Relaxed structures: Hf5C4N

One point defect at a time was put into Hf5C4N: C interstitial; O interstitial. The perfect cell has 30 atoms. Its lattice was held, and the atoms relaxed.

A neutral C interstitial in Hf5C4N (R-3m), 30-atom cell, relaxed in r2SCAN (VASP):
31
Lattice="0 -5.6549 0 -4.8972 2.8274 0 1.6324 -0.9425 -13.2982" pbc="T T T"
Hf 1.59 -6.514 -13.231
Hf -0.094 -3.775 -13.231
Hf -1.873 -0.803 -13.12
C -0.082 -5.594 -11.908
C -1.726 -2.787 -11.908
C -3.413 0.086 -11.891
Hf -1.695 -4.663 -10.587
Hf -3.339 -1.855 -10.587
Hf -0.082 -1.837 -10.603
C -0.035 -3.75 -9.232
C -1.673 -0.919 -9.231
C -3.3 1.905 -9.232
Hf -1.647 -2.817 -8.003
Hf -3.281 0.01 -8.002
Hf -0.016 0.007 -8.003
N -1.597 -4.731 -6.666
N -3.232 -1.906 -6.666
N 0.041 -1.909 -6.672
Hf -3.18 -3.805 -5.349
Hf 0.073 -3.826 -5.349
Hf -1.538 -0.997 -5.335
C 0.097 -5.699 -4.095
C -1.546 -2.889 -4.095
C -3.119 -0.084 -4.114
Hf 0.253 -2.031 -2.83
Hf -1.536 -4.701 -2.723
Hf -3.226 -1.974 -2.723
C -1.194 -1.195 -1.708
C -0.012 -3.796 -1.342
C -3.248 -3.746 -1.342
C -2.077 -0.686 -0.985

A neutral C interstitial in Hf5C4N (R-3m), 30-atom cell, relaxed in PBEsol (VASP):
31
Lattice="0 -5.6217 0 -4.8685 2.8108 0 1.6228 -0.9369 -13.2171" pbc="T T T"
Hf 1.569 -6.477 -13.152
Hf -0.097 -3.742 -13.152
Hf -1.868 -0.795 -13.033
C -0.085 -5.562 -11.836
C -1.717 -2.767 -11.836
C -3.4 0.089 -11.813
Hf -1.687 -4.633 -10.519
Hf -3.322 -1.844 -10.519
Hf -0.086 -1.824 -10.529
C -0.035 -3.727 -9.181
C -1.664 -0.913 -9.179
C -3.282 1.894 -9.181
Hf -1.636 -2.802 -7.947
Hf -3.26 0.008 -7.946
Hf -0.014 0.008 -7.947
N -1.587 -4.704 -6.627
N -3.211 -1.895 -6.627
N 0.043 -1.899 -6.633
Hf -3.159 -3.783 -5.324
Hf 0.074 -3.805 -5.324
Hf -1.526 -0.993 -5.315
C 0.096 -5.668 -4.065
C -1.534 -2.871 -4.065
C -3.094 -0.088 -4.09
Hf 0.256 -2.022 -2.822
Hf -1.523 -4.685 -2.709
Hf -3.195 -1.96 -2.709
C -1.18 -1.192 -1.695
C -0.009 -3.768 -1.333
C -3.232 -3.73 -1.333
C -2.073 -0.677 -0.977

A neutral O interstitial in Hf5C4N (R-3m), 30-atom cell, relaxed in r2SCAN (VASP):
31
Lattice="0 -5.6549 0 -4.8972 2.8274 0 1.6324 -0.9425 -13.2982" pbc="T T T"
C -0.001 -0.06 -12.193
C -1.634 -2.888 -11.939
C -3.265 -0.06 -11.939
O 0.002 -0.062 -10.779
Hf 0 -2.078 -10.617
Hf -3.15 -1.88 -10.617
Hf -1.745 0.946 -10.617
C 0 -3.783 -9.158
C -1.674 -1.027 -9.158
C -3.222 1.8 -9.157
Hf -1.632 -2.889 -7.955
Hf -3.265 -0.061 -7.955
Hf 0 -0.061 -7.946
N -3.277 -1.953 -6.618
N 0 -1.932 -6.618
N -1.62 0.875 -6.616
Hf -0.001 -3.831 -5.269
Hf -1.633 -1.002 -5.269
Hf -3.265 1.824 -5.268
C -1.633 -2.888 -4.046
C -3.265 -0.061 -4.046
C 0 -0.061 -4.043
Hf -3.266 -1.947 -2.675
Hf 0 -1.944 -2.675
Hf -1.632 0.881 -2.678
C -0.004 -3.833 -1.367
C -1.633 -0.999 -1.367
C -3.262 1.822 -1.367
Hf -1.632 -2.873 -0.076
Hf -3.278 -0.068 -0.076
Hf -4.884 2.759 -0.074

A neutral O interstitial in Hf5C4N (R-3m), 30-atom cell, relaxed in PBEsol (VASP):
31
Lattice="0 -5.6217 0 -4.8685 2.8108 0 1.6228 -0.9369 -13.2171" pbc="T T T"
C 0 -0.06 -12.104
C -1.623 -2.871 -11.88
C -3.246 -0.06 -11.88
O 0 -0.06 -10.71
Hf 0 -2.071 -10.545
Hf -3.127 -1.866 -10.545
Hf -1.741 0.945 -10.545
C 0 -3.77 -9.11
C -1.656 -1.016 -9.11
C -3.212 1.794 -9.11
Hf -1.623 -2.871 -7.898
Hf -3.245 -0.06 -7.898
Hf -0.001 -0.06 -7.88
N -3.253 -1.939 -6.576
N 0 -1.925 -6.576
N -1.616 0.872 -6.575
Hf -0.001 -3.808 -5.247
Hf -1.624 -0.997 -5.247
Hf -3.245 1.813 -5.247
C -1.623 -2.871 -4.014
C -3.246 -0.061 -4.014
C -0.001 -0.06 -4.011
Hf -3.246 -1.935 -2.666
Hf 0 -1.933 -2.666
Hf -1.622 0.876 -2.668
C -0.003 -3.81 -1.359
C -1.623 -0.993 -1.359
C -3.243 1.812 -1.359
Hf -1.622 -2.854 -0.074
Hf -3.261 -0.07 -0.074
Hf -4.853 2.741 -0.073
